Crystal record: Au2AgZn (C2/m)

The starting structure is a calculated one from the Alexandria database (agm003166483).

PBEsol: plane-wave DFT (our DFT code), gave the structure
HSE06: hybrid DFT (our DFT code), relaxed for itself

Computing times, on virtual CPUs of a shared Intel Xeon server
Method | k-points | One run
PBEsol (our DFT code) | 12×12×11 | 2.8 min on 1 CPU
r2SCAN+rVV10 (VASP) | 12×12×11 | not given
HSE06 (our DFT code) | 10×10×9 | 76 s on 8 CPUs
One run is the wall time to compute the 4-atom cell from scratch, at fixed geometry with those k-points, plus any analysis of its bands, orbitals and charges, which differs between methods.

The relaxed crystal lies within 0.1 Å of the higher symmetry Immm. In a test of crystals so near a higher symmetry, about one in twenty had stopped over 1 meV per atom short of its minimum. The plasma energy is the unscreened one, from the bands' slopes on the Fermi surface, which was sampled on a fine grid of its own, and not on the k-mesh. It is not the plasmon's energy, which is shifted by transitions between bands. Among metals that have been measured, Drude fits to optical data mostly come within 10% of such values for simple and noble metals. They are up to about 40% lower for transition metals and their compounds, and lower still for strongly correlated ones. The mean over directions is a root mean square. Spin-orbit coupling can matter with Au: in tests on metals with 5d elements, it lowered the plasma energy by 5% typically and 17% at most. The product ρλ of resistivity and mean free path follows from the Fermi surface alone, which was sampled on a fine grid of its own, and not on the k-mesh. It assumes one mean free path λ for all electrons, and gives neither ρ nor λ by itself. The smaller it is, the less resistivity a thin film's or wire's surfaces add. As a guide to real films it is rough: among metals that have been measured, fits to resistivity against thickness match it for some, and are larger for most, at times tenfold. The mean over directions is a harmonic one. Spin-orbit coupling can matter with Au: in tests on W and Pt, it raised ρλ by 10 to 25%. HSE06 tends to make a metal's bands too wide and its moments too large, so a GGA is often nearer to measurement.

The crystal is monoclinic (C2/m). Its primitive cell in extended XYZ format, in Å:
4
Lattice="4.7104 -1.8051 0.0156 4.7104 1.8051 0.0156 -1.8998 0 3.7954" pbc="T T T"
Zn 3.76 0 1.913
Ag 0 0 0
Au 0.791 0 2.783
Au 6.73 0 1.044

Formation energy (eV/atom): PBEsol gives −0.131, HSE06 gives −0.139
Volume per atom (Å³): PBEsol gives 16.16, HSE06 gives 16.83
Drude plasma energy (mean over directions), in eV: PBEsol gives 7.83
Resistivity times mean free path, ρλ (mean over directions), in 10⁻¹⁶ Ω m²: PBEsol gives 9.65

It has no band gap in PBEsol. It has none in HSE06 either.

At 0 K, PBEsol finds an imaginary vibration in a supercell of 256 atoms, which may only come from too few k-points, though PBEsol in the program VASP finds no imaginary vibration at the zone centre.